Relaxed structures: Hf3InN4

One point defect at a time was put into Hf3InN4: N vacancy (next to 6 Hf); Hf-on-In antisite; Hf vacancy. The perfect cell has 32 atoms. Its lattice was held, and the atoms relaxed.

A neutral N vacancy (next to 6 Hf) in Hf3InN4 (Pm-3m), 32-atom cell, relaxed in PBE:
{"group": "Im-3m", "cell": {"a": 9.219}, "sites": [["Hf", "12d", 0, 0.25, 0.5], ["Hf", "12e", 0, 0, 0.2511], ["In", "8c", 0.25, 0.25, 0.25], ["N", "6b", 0, 0, 0.5], ["N", "24h", 0, 0.2519, 0.2519]]}

A neutral Hf-on-In antisite in Hf3InN4 (Pm-3m), 32-atom cell, relaxed in PBE:
{"group": "Im-3m", "cell": {"a": 9.219}, "sites": [["Hf", "2a", 0, 0, 0], ["Hf", "24h", 0, 0.2459, 0.2459], ["In", "6b", 0, 0, 0.5], ["N", "8c", 0.25, 0.25, 0.25], ["N", "12d", 0, 0.25, 0.5], ["N", "12e", 0, 0, 0.2476]]}

A neutral Hf vacancy in Hf3InN4 (Pm-3m), 32-atom cell, relaxed in PBE:
{"group": "I4/mmm", "cell": {"a": 9.219, "c": 9.219}, "sites": [["Hf", "2b", 0, 0, 0.5], ["Hf", "4c", 0, 0.5, 0], ["Hf", "16n", 0, 0.2424, 0.254], ["In", "8h", 0.2365, 0.2365, 0], ["N", "4d", 0, 0.5, 0.25], ["N", "4e", 0, 0, 0.2511], ["N", "8f", 0.25, 0.25, 0.25], ["N", "8i", 0, 0.2651, 0], ["N", "8j", 0, 0.2499, 0.5]]}
